Relaxed structures: RuAl2

A uniaxial stress strained RuAl2 along [110]. Positive strain is tensile. The atoms and the rest of the lattice relaxed, so that the only stress is the imposed one.

RuAl2 (I4/mmm), relaxed in HSEsol (VASP):
{"group": "I4/mmm", "cell": {"a": 3.094, "c": 8.397}, "sites": [["Al", "4e", 0, 0, 0.3418], ["Ru", "2a", 0, 0, 0]]}

RuAl2 (I4/mmm), relaxed in vdW-DF2 (SIESTA):
{"group": "I4/mmm", "cell": {"a": 3.227, "c": 8.606}, "sites": [["Al", "4e", 0, 0, 0.3394], ["Ru", "2a", 0, 0, 0]]}

RuAl2 (I4/mmm), -0.75% uniaxial strain along [110], relaxed in r2SCAN (our DFT code):
{"group": "Fmmm", "cell": {"a": 4.383, "b": 4.419, "c": 8.465}, "sites": [["Al", "8i", 0, 0, 0.3412], ["Ru", "4a", 0, 0, 0]]}

RuAl2 (I4/mmm), -0.75% uniaxial strain along [110], relaxed in PBEsol (our DFT code):
{"group": "Fmmm", "cell": {"a": 4.382, "b": 4.418, "c": 8.444}, "sites": [["Al", "8i", 0, 0, 0.3412], ["Ru", "4a", 0, 0, 0]]}

RuAl2 (I4/mmm), -0.75% uniaxial strain along [110], relaxed in GAM (VASP):
{"group": "Fmmm", "cell": {"a": 4.375, "b": 4.409, "c": 8.497}, "sites": [["Al", "8i", 0, 0, 0.3386], ["Ru", "4a", 0, 0, 0]]}

RuAl2 (I4/mmm), -0.75% uniaxial strain along [110], relaxed in HSE06 (our DFT code):
{"group": "Fmmm", "cell": {"a": 4.368, "b": 4.404, "c": 8.46}, "sites": [["Al", "8i", 0, 0, 0.342], ["Ru", "4a", 0, 0, 0]]}

RuAl2 (I4/mmm), -0.75% uniaxial strain along [110], relaxed in HSEsol (VASP):
{"group": "Fmmm", "cell": {"a": 4.343, "b": 4.378, "c": 8.42}, "sites": [["Al", "8i", 0, 0, 0.3421], ["Ru", "4a", 0, 0, 0]]}

RuAl2 (I4/mmm), -1.5% uniaxial strain along [110], relaxed in r2SCAN (our DFT code):
{"group": "Fmmm", "cell": {"a": 4.35, "b": 4.422, "c": 8.491}, "sites": [["Al", "8i", 0, 0, 0.3414], ["Ru", "4a", 0, 0, 0]]}

RuAl2 (I4/mmm), -1.5% uniaxial strain along [110], relaxed in PBEsol (our DFT code):
{"group": "Fmmm", "cell": {"a": 4.349, "b": 4.421, "c": 8.47}, "sites": [["Al", "8i", 0, 0, 0.3414], ["Ru", "4a", 0, 0, 0]]}

RuAl2 (I4/mmm), -1.5% uniaxial strain along [110], relaxed in HSE06 (our DFT code):
{"group": "Fmmm", "cell": {"a": 4.335, "b": 4.406, "c": 8.485}, "sites": [["Al", "8i", 0, 0, 0.3423], ["Ru", "4a", 0, 0, 0]]}

RuAl2 (I4/mmm), -1.5% uniaxial strain along [110], relaxed in HSEsol (VASP):
{"group": "Fmmm", "cell": {"a": 4.31, "b": 4.381, "c": 8.445}, "sites": [["Al", "8i", 0, 0, 0.3423], ["Ru", "4a", 0, 0, 0]]}

RuAl2 (I4/mmm), -2.25% uniaxial strain along [110], relaxed in r2SCAN (our DFT code):
{"group": "Fmmm", "cell": {"a": 4.317, "b": 4.425, "c": 8.518}, "sites": [["Al", "8i", 0, 0, 0.3417], ["Ru", "4a", 0, 0, 0]]}

RuAl2 (I4/mmm), -2.25% uniaxial strain along [110], relaxed in PBEsol (our DFT code):
{"group": "Fmmm", "cell": {"a": 4.316, "b": 4.424, "c": 8.498}, "sites": [["Al", "8i", 0, 0, 0.3417], ["Ru", "4a", 0, 0, 0]]}

RuAl2 (I4/mmm), -2.25% uniaxial strain along [110], relaxed in GAM (VASP):
{"group": "Fmmm", "cell": {"a": 4.309, "b": 4.411, "c": 8.546}, "sites": [["Al", "8i", 0, 0, 0.339], ["Ru", "4a", 0, 0, 0]]}

RuAl2 (I4/mmm), -2.25% uniaxial strain along [110], relaxed in LDA (GPAW):
{"group": "Fmmm", "cell": {"a": 4.29, "b": 4.398, "c": 8.434}, "sites": [["Al", "8i", 0, 0, 0.3416], ["Ru", "4a", 0, 0, 0]]}

RuAl2 (I4/mmm), -2.25% uniaxial strain along [110], relaxed in HSE06 (our DFT code):
{"group": "Fmmm", "cell": {"a": 4.302, "b": 4.41, "c": 8.512}, "sites": [["Al", "8i", 0, 0, 0.3426], ["Ru", "4a", 0, 0, 0]]}

RuAl2 (I4/mmm), -2.25% uniaxial strain along [110], relaxed in HSEsol (VASP):
{"group": "Fmmm", "cell": {"a": 4.277, "b": 4.385, "c": 8.472}, "sites": [["Al", "8i", 0, 0, 0.3426], ["Ru", "4a", 0, 0, 0]]}

RuAl2 (I4/mmm), -2.25% uniaxial strain along [110], relaxed in vdW-DF2 (SIESTA):
{"group": "Fmmm", "cell": {"a": 4.461, "b": 4.573, "c": 8.677}, "sites": [["Al", "8i", 0, 0, 0.3402], ["Ru", "4a", 0, 0, 0]]}

RuAl2 (I4/mmm), -2.25% uniaxial strain along [110], other dimensions held, relaxed in r2SCAN (our DFT code):
{"group": "Fmmm", "cell": {"a": 4.317, "b": 4.416, "c": 8.441}, "sites": [["Al", "8i", 0, 0, 0.341], ["Ru", "4a", 0, 0, 0]]}

RuAl2 (I4/mmm), -2.25% uniaxial strain along [110], other dimensions held, relaxed in PBEsol (our DFT code):
{"group": "Fmmm", "cell": {"a": 4.316, "b": 4.415, "c": 8.42}, "sites": [["Al", "8i", 0, 0, 0.341], ["Ru", "4a", 0, 0, 0]]}

RuAl2 (I4/mmm), -2.25% uniaxial strain along [110], other dimensions held, relaxed in GAM (VASP):
{"group": "Fmmm", "cell": {"a": 4.309, "b": 4.408, "c": 8.477}, "sites": [["Al", "8i", 0, 0, 0.3386], ["Ru", "4a", 0, 0, 0]]}

RuAl2 (I4/mmm), -2.25% uniaxial strain along [110], other dimensions held, relaxed in HSE06 (our DFT code):
{"group": "Fmmm", "cell": {"a": 4.302, "b": 4.401, "c": 8.436}, "sites": [["Al", "8i", 0, 0, 0.3419], ["Ru", "4a", 0, 0, 0]]}

RuAl2 (I4/mmm), -2.25% uniaxial strain along [110], other dimensions held, relaxed in HSEsol (VASP):
{"group": "Fmmm", "cell": {"a": 4.277, "b": 4.376, "c": 8.397}, "sites": [["Al", "8i", 0, 0, 0.3419], ["Ru", "4a", 0, 0, 0]]}
